Relaxed structures: CuFeO2

In CuFeO2, one Fe atom in 7 was replaced by Mn or Ge. All runs used one cell of 28 atoms, in which the atoms and the lattice relaxed.

Mn substituting for Fe in CuFeO2 (R-3m), 1 in 7, spin-polarized, relaxed in r2SCAN (VASP):
{"group": "R-3", "cell": {"a": 7.942, "c": 17.225}, "sites": [["Cu", "3a", 0, 0, 0], ["Cu", "18f", 0.047, 0.2303, 0.6656], ["Fe", "18f", 0.0457, 0.2359, 0.1673], ["Mn", "3b", 0, 0, 0.5], ["O", "6c", 0, 0, 0.1055], ["O", "18f", 0.0451, 0.2247, 0.5591], ["O", "18f", 0.0494, 0.2396, 0.7715]]}

Mn substituting for Fe in CuFeO2 (R-3m), 1 in 7, spin-polarized, relaxed in PBEsol (VASP) (doubtful):
{"group": "R-3", "cell": {"a": 7.364, "c": 17.333}, "sites": [["Cu", "3a", 0, 0, 0], ["Cu", "18f", 0.048, 0.2385, 0.6674], ["Fe", "18f", 0.0477, 0.2392, 0.1666], ["Mn", "3b", 0, 0, 0.5], ["O", "6c", 0, 0, 0.1073], ["O", "18f", 0.0472, 0.2371, 0.7739], ["O", "18f", 0.0479, 0.2373, 0.5607]]}
